Relaxed structures: Li4GeO4

One point defect at a time was put into Li4GeO4: Li vacancy (site 1 of 2); O vacancy (site 2 of 2); Ge vacancy. The perfect cell has 36 atoms. Its lattice was held, and the atoms relaxed.

A neutral Li vacancy (site 1 of 2) in Li4GeO4 (Cmcm), 36-atom cell, spin-polarized, relaxed in PBEsol (VASP):
35
Lattice="0 7.3279 0 -7.7823 0 0 3.8911 -3.6639 6.0452" pbc="T T T"
O -3.923 5.074 0.001
O -0.035 1.492 0.144
Ge -3.924 6.133 1.42
O -5.436 -0.267 1.467
O -2.412 -0.267 1.469
Li -5.079 1.68 1.542
Li -2.768 1.679 1.543
Li -6.659 5.343 1.48
Li -1.187 5.344 1.481
Ge -0.032 2.47 1.602
O -6.303 3.397 1.554
O -1.545 3.397 1.556
O -3.926 5.156 2.879
O -0.032 1.41 3.022
O -3.924 2.26 3.041
O -0.032 -1.549 3.058
Li -1.332 -0.096 3.065
Li 1.267 -0.096 3.064
Li -5.178 3.754 3.072
Li -2.672 3.755 3.073
Ge -0.032 -2.538 4.534
Li -3.932 -1.267 4.534
O -2.465 0.325 4.534
O 2.401 0.323 4.534
Ge -3.923 1.316 4.534
Li -1.171 1.907 4.534
Li 1.106 1.906 4.534
O -1.478 3.775 4.534
O 1.413 3.773 4.534
Li -2.672 -3.573 5.995
Li 2.604 -3.574 5.996
O -0.032 -1.549 6.01
Li -1.332 -0.096 6.003
Li 1.267 -0.096 6.003
O 3.858 2.26 6.027

A neutral O vacancy (site 2 of 2) in Li4GeO4 (Cmcm), 36-atom cell, relaxed in PBEsol (VASP):
35
Lattice="0 7.3279 0 -7.7823 0 0 3.8911 -3.6639 6.0452" pbc="T T T"
Li -6.516 0.004 0.026
Li -1.266 0.004 0.026
O 0 1.512 0.034
Li -5.208 3.619 0.042
Li -2.574 3.619 0.042
Ge -3.891 5.974 1.354
O -5.392 -0.297 1.515
O -2.39 -0.297 1.515
Li -5.019 1.6 1.543
Li -2.764 1.6 1.543
Ge 0 2.482 1.518
Li -6.616 5.351 1.536
Li -1.166 5.351 1.536
O -6.263 3.381 1.551
O -1.52 3.381 1.551
Li -1.275 -0.03 3.01
Li 1.275 -0.03 3.01
O 0 1.478 2.998
Li -5.112 3.717 3.024
Li -2.671 3.717 3.024
O -3.891 5.191 3.033
O 0 -1.489 3.076
O -3.891 2.184 3.092
Li -1.258 2.051 4.337
Li 1.258 2.051 4.337
Li -2.75 -1.65 4.511
Li 2.75 -1.65 4.511
O -1.516 3.942 4.544
O 1.516 3.942 4.544
Ge 0 -2.476 4.552
O -2.34 0.322 4.567
O 2.34 0.322 4.567
Ge -3.891 1.188 4.566
O 0 -1.445 6.015
O -3.891 2.176 6.039

A neutral Ge vacancy in Li4GeO4 (Cmcm), 36-atom cell, spin-polarized, relaxed in PBEsol (VASP):
{"group": "Imm2", "cell": {"a": 7.782, "b": 12.09, "c": 7.328}, "sites": [["Ge", "2a", 0, 0, 0.6614], ["Ge", "4d", 0, 0.251, 0.3383], ["Li", "4c", 0.1443, 0.5, 0.2851], ["Li", "4c", 0.1589, 0, 0.2727], ["Li", "8e", 0.1499, 0.2464, 0.7201], ["Li", "8e", 0.1584, 0.1285, 0.0031], ["Li", "8e", 0.1607, 0.3789, 0.9957], ["O", "4c", 0.1953, 0, 0.5401], ["O", "4c", 0.2016, 0.5, 0.5486], ["O", "4d", 0, 0.1214, 0.7986], ["O", "4d", 0, 0.1285, 0.2041], ["O", "4d", 0, 0.3642, 0.7949], ["O", "4d", 0, 0.3727, 0.2017], ["O", "8e", 0.1972, 0.2493, 0.4586]]}
